Computed properties of In3B2As5 (I-4m2)

This crystal was built from Al3B2As5 (I-4m2; itself made from AlAs by substitution) by replacing Al by In.

Our DFT code relaxed the cell in r2SCAN, with our DFT code's soft PAW datasets, plane waves to 500 eV, Gaussian smearing of 0.1 eV. A copy was also relaxed with PBEsol (our DFT code) and the machine-learned potential PET-MAD-S 1.6.

Computing times, on virtual CPUs of a shared AMD EPYC server
Method | k-points | One run
r2SCAN (our DFT code) | 9×9×9 | 2.9 min on 1 CPU
PBEsol (our DFT code) | 9×9×9 | 86 s on 1 CPU
r2SCAN+rVV10 (our DFT code) | 9×9×9 | 1.9 min on 1 CPU
TASK (VASP) | 9×9×9 | not given
HSE06 (VASP) | 8×8×8 | not given
PET-MAD-S 1.6 | n/a | under 1 s on 1 CPU
One run is the wall time to compute the 10-atom cell from scratch, at fixed geometry with those k-points, plus any analysis of its bands, orbitals and charges, which differs between methods. HSE06 (VASP) takes its exact exchange from every second k-point along each axis.

The hardness isn't simulated, but is estimated as 0.151 times the shear modulus, by Teter's empirical rule. In tests on known covalent crystals, that was typically within 20% of the measured hardness, and at times 50% off. It leaves out the hardening of real samples by alloying, dopants and other defects.

{"space_group": "I-4m2 (No. 119)", "abc_angstrom": [3.868, 3.868, 29.25], "angles": [90, 90, 90], "sites": [["B", "4e", 0, 0, 0.288], ["In", "4e", 0, 0, 0.1155], ["In", "2b", 0, 0, 0.5], ["As", "4f", 0, 0.5, 0.1745], ["As", "2d", 0.5, 0, 0.25], ["As", "4f", 0.5, 0, 0.0579]]}

At 0 K, PBEsol finds no imaginary vibration at the zone centre. In r2SCAN it is unstable against its elements.

Property | Method and value
Formation energy (eV/atom) | r2SCAN gives 0.023, PBEsol gives 0.149, PET-MAD-S 1.6 gives 0.005
Volume per atom (Å³) | r2SCAN gives 21.88, PBEsol gives 21.52, PET-MAD-S 1.6 gives 21.74
Bulk modulus (GPa) | PBEsol gives 75, PET-MAD-S 1.6 gives 77
Vickers hardness estimate (GPa) | PBEsol gives 5.1, PET-MAD-S 1.6 gives 6.1

It has no band gap in r2SCAN. BLYP in the program VASP disagrees on the volume per atom, giving 23.90 Å³. TASK in the program VASP disagrees on the band gap, giving 0.25 eV.